Relaxed structures: Sc2InAlN4

One point defect at a time was put into Sc2InAlN4: In vacancy; In-on-Sc antisite. The perfect cell has 32 atoms. Its lattice was held, and the atoms relaxed.

A neutral In vacancy in Sc2InAlN4 (Pmmm), 32-atom cell, relaxed in PBE (VASP):
{"group": "Fmmm", "cell": {"a": 9.038, "b": 12.526, "c": 12.686}, "sites": [["Al", "8c", 0, 0.25, 0.25], ["Al", "8i", 0, 0, 0.2452], ["In", "4b", 0, 0, 0.5], ["In", "8h", 0, 0.2358, 0], ["N", "8d", 0.25, 0, 0.25], ["N", "8e", 0.25, 0.25, 0], ["N", "8f", 0.25, 0.25, 0.25], ["N", "8g", 0.2421, 0, 0.5], ["N", "16m", 0, 0.1253, 0.3582], ["N", "16m", 0, 0.1303, 0.1485], ["Sc", "32p", 0.2473, 0.1233, 0.1273]]}

A neutral In-on-Sc antisite in Sc2InAlN4 (Pmmm), 32-atom cell, relaxed in PBE (VASP):
32
Lattice="-6.263 4.5188 0 6.263 4.5188 0 0 -4.5188 -6.3428" pbc="T T T"
N -0.009 -2.259 -6.336
N 3.114 -2.259 -6.336
In -3.138 0.015 -6.328
In -0.015 -0.004 -6.317
In 3.119 -0.004 -6.317
In 6.243 0.015 -6.328
N -0.045 2.255 -6.301
N 3.149 2.255 -6.301
Sc -4.711 2.26 -4.67
Sc -1.595 2.283 -4.703
Sc 1.552 2.295 -4.697
Sc 4.699 2.283 -4.703
N -1.551 -0.011 -4.556
N -1.608 4.508 -4.556
N 1.552 4.496 -4.564
N 1.552 -0.003 -4.517
Al -3.117 0.037 -3.172
Al -0.015 0.169 -3.166
Al 3.119 0.169 -3.166
N -3.1 2.101 -3.208
N -0.013 2.236 -3.156
N 3.117 2.236 -3.156
Al -0.041 4.556 -3.172
N -0.058 6.62 -3.208
N -1.547 -0.014 -1.774
N 1.552 0.029 -1.773
N -1.612 4.505 -1.774
In -4.711 2.274 -1.651
N 1.552 4.486 -1.741
Sc -1.602 2.279 -1.629
Sc 1.552 2.295 -1.599
Sc 4.706 2.279 -1.629
